Relaxed structures: V5Ga2Si

The amount of Al in V5Ga2Si was varied, by putting it in place of one Ga atom in cells of 32 and 16 atoms. In each cell the atoms and the lattice relaxed.

V5Ga2Si (I4/mcm), relaxed in PBEsol:
{"group": "I4/mcm", "cell": {"a": 6.273, "c": 10.863}, "sites": [["Ga", "8h", 0.1358, 0.3642, 0], ["Si", "4a", 0, 0, 0.25], ["V", "4c", 0, 0, 0], ["V", "16l", 0.1642, 0.3358, 0.3403]]}

V5Ga2Si (I4/mcm), relaxed in r2SCAN+rVV10:
{"group": "I4/mcm", "cell": {"a": 6.293, "c": 10.877}, "sites": [["Ga", "8h", 0.1354, 0.3646, 0], ["Si", "4a", 0, 0, 0.25], ["V", "4c", 0, 0, 0], ["V", "16l", 0.1644, 0.3356, 0.3405]]}

V5Ga2Si (I4/mcm), relaxed in HSE06:
{"group": "I4/mcm", "cell": {"a": 6.309, "c": 10.769}, "sites": [["Ga", "8h", 0.136, 0.364, 0], ["Si", "4a", 0, 0, 0.25], ["V", "4c", 0, 0, 0], ["V", "16l", 0.164, 0.336, 0.3389]]}

Al substituting for Ga in V5Ga2Si (I4/mcm), 12.5% Al, relaxed in r2SCAN:
{"group": "Cmm2", "cell": {"a": 8.931, "b": 10.891, "c": 8.932}, "sites": [["Al", "2b", 0, 0.5, 0.1147], ["Ga", "2a", 0, 0, 0.6152], ["Ga", "2a", 0, 0, 0.8858], ["Ga", "2b", 0, 0.5, 0.3849], ["Ga", "4d", 0.1352, 0.5, 0.7501], ["Ga", "4d", 0.1355, 0, 0.2497], ["Si", "4c", 0.25, 0.25, 0.0001], ["Si", "4c", 0.25, 0.25, 0.5004], ["V", "4d", 0.2492, 0, 0.9993], ["V", "4d", 0.2499, 0, 0.5], ["V", "4e", 0, 0.1591, 0.4151], ["V", "4e", 0, 0.1604, 0.0863], ["V", "4e", 0, 0.3397, 0.913], ["V", "4e", 0, 0.3406, 0.585], ["V", "8f", 0.1646, 0.1596, 0.7502], ["V", "8f", 0.1649, 0.3402, 0.2502]]}

Al substituting for Ga in V5Ga2Si (I4/mcm), 12.5% Al, relaxed in PBEsol:
{"group": "Cmm2", "cell": {"a": 8.88, "b": 10.85, "c": 8.882}, "sites": [["Al", "2b", 0, 0.5, 0.114], ["Ga", "2a", 0, 0, 0.6146], ["Ga", "2a", 0, 0, 0.8861], ["Ga", "2b", 0, 0.5, 0.3854], ["Ga", "4d", 0.1358, 0.5, 0.75], ["Ga", "4d", 0.136, 0, 0.2497], ["Si", "4c", 0.25, 0.25, 0.0002], ["Si", "4c", 0.25, 0.25, 0.5006], ["V", "4d", 0.2491, 0, 0.9992], ["V", "4d", 0.2499, 0, 0.4999], ["V", "4e", 0, 0.1593, 0.4146], ["V", "4e", 0, 0.1604, 0.0865], ["V", "4e", 0, 0.3393, 0.9123], ["V", "4e", 0, 0.3405, 0.5854], ["V", "8f", 0.1643, 0.1597, 0.7503], ["V", "8f", 0.1647, 0.34, 0.2505]]}

Al substituting for Ga in V5Ga2Si (I4/mcm), 12.5% Al, relaxed in r2SCAN+rVV10:
{"group": "Cmm2", "cell": {"a": 8.912, "b": 10.862, "c": 8.91}, "sites": [["Al", "2b", 0, 0.5, 0.1145], ["Ga", "2a", 0, 0, 0.6151], ["Ga", "2a", 0, 0, 0.8858], ["Ga", "2b", 0, 0.5, 0.385], ["Ga", "4d", 0.1353, 0.5, 0.75], ["Ga", "4d", 0.1355, 0, 0.2497], ["Si", "4c", 0.25, 0.25, 0.0001], ["Si", "4c", 0.25, 0.25, 0.5005], ["V", "4d", 0.2491, 0, 0.9992], ["V", "4d", 0.2499, 0, 0.5], ["V", "4e", 0, 0.1591, 0.4148], ["V", "4e", 0, 0.1605, 0.0865], ["V", "4e", 0, 0.3396, 0.9127], ["V", "4e", 0, 0.3406, 0.5852], ["V", "8f", 0.1645, 0.1595, 0.7502], ["V", "8f", 0.1648, 0.3402, 0.2503]]}

Al substituting for Ga in V5Ga2Si (I4/mcm), 12.5% Al, relaxed in HSE06:
{"group": "Cmm2", "cell": {"a": 8.93, "b": 10.757, "c": 8.927}, "sites": [["Al", "2b", 0, 0.5, 0.1138], ["Ga", "2a", 0, 0, 0.6146], ["Ga", "2a", 0, 0, 0.8868], ["Ga", "2b", 0, 0.5, 0.3853], ["Ga", "4d", 0.1359, 0.5, 0.75], ["Ga", "4d", 0.1362, 0, 0.2497], ["Si", "4c", 0.25, 0.25, 0.0002], ["Si", "4c", 0.25, 0.25, 0.5004], ["V", "4d", 0.2494, 0, 0.9993], ["V", "4d", 0.25, 0, 0.5], ["V", "4e", 0, 0.1606, 0.4145], ["V", "4e", 0, 0.1621, 0.0872], ["V", "4e", 0, 0.3384, 0.9126], ["V", "4e", 0, 0.3392, 0.5853], ["V", "8f", 0.164, 0.161, 0.7503], ["V", "8f", 0.1642, 0.3389, 0.2499]]}

Al substituting for Ga in V5Ga2Si (I4/mcm), 25% Al, relaxed in r2SCAN:
{"group": "Fmm2", "cell": {"a": 8.939, "b": 10.879, "c": 8.941}, "sites": [["Al", "4a", 0, 0, 0.6347], ["Ga", "4a", 0, 0, 0.3645], ["Ga", "8d", 0.1354, 0, 0.0003], ["Si", "8b", 0.25, 0.25, 0.2495], ["V", "8c", 0, 0.1598, 0.8366], ["V", "8c", 0, 0.1604, 0.164], ["V", "8d", 0.2494, 0, 0.2507], ["V", "16e", 0.1649, 0.1598, 0.4996]]}

Al substituting for Ga in V5Ga2Si (I4/mcm), 25% Al, relaxed in PBEsol:
{"group": "Fmm2", "cell": {"a": 8.887, "b": 10.844, "c": 8.891}, "sites": [["Al", "4a", 0, 0, 0.6355], ["Ga", "4a", 0, 0, 0.3643], ["Ga", "8d", 0.1359, 0, 0.0004], ["Si", "8b", 0.25, 0.25, 0.2492], ["V", "8c", 0, 0.1602, 0.8373], ["V", "8c", 0, 0.1603, 0.1639], ["V", "8d", 0.2492, 0, 0.2509], ["V", "16e", 0.1648, 0.16, 0.4992]]}

Al substituting for Ga in V5Ga2Si (I4/mcm), 25% Al, relaxed in r2SCAN+rVV10:
{"group": "Fmm2", "cell": {"a": 8.919, "b": 10.853, "c": 8.92}, "sites": [["Al", "4a", 0, 0, 0.6348], ["Ga", "4a", 0, 0, 0.3645], ["Ga", "8d", 0.1354, 0, 0.0004], ["Si", "8b", 0.25, 0.25, 0.2494], ["V", "8c", 0, 0.1598, 0.8367], ["V", "8c", 0, 0.1603, 0.164], ["V", "8d", 0.2493, 0, 0.2508], ["V", "16e", 0.1649, 0.1597, 0.4995]]}

Al substituting for Ga in V5Ga2Si (I4/mcm), 25% Al, relaxed in HSE06:
{"group": "Fmm2", "cell": {"a": 8.934, "b": 10.752, "c": 8.934}, "sites": [["Al", "4a", 0, 0, 0.8647], ["Ga", "4a", 0, 0, 0.1362], ["Ga", "8d", 0.136, 0, 0.4996], ["Si", "8b", 0.25, 0.25, 0.2504], ["V", "8c", 0, 0.161, 0.6634], ["V", "8c", 0, 0.162, 0.3365], ["V", "8d", 0.2496, 0, 0.2493], ["V", "16e", 0.1643, 0.1612, 0.0002]]}
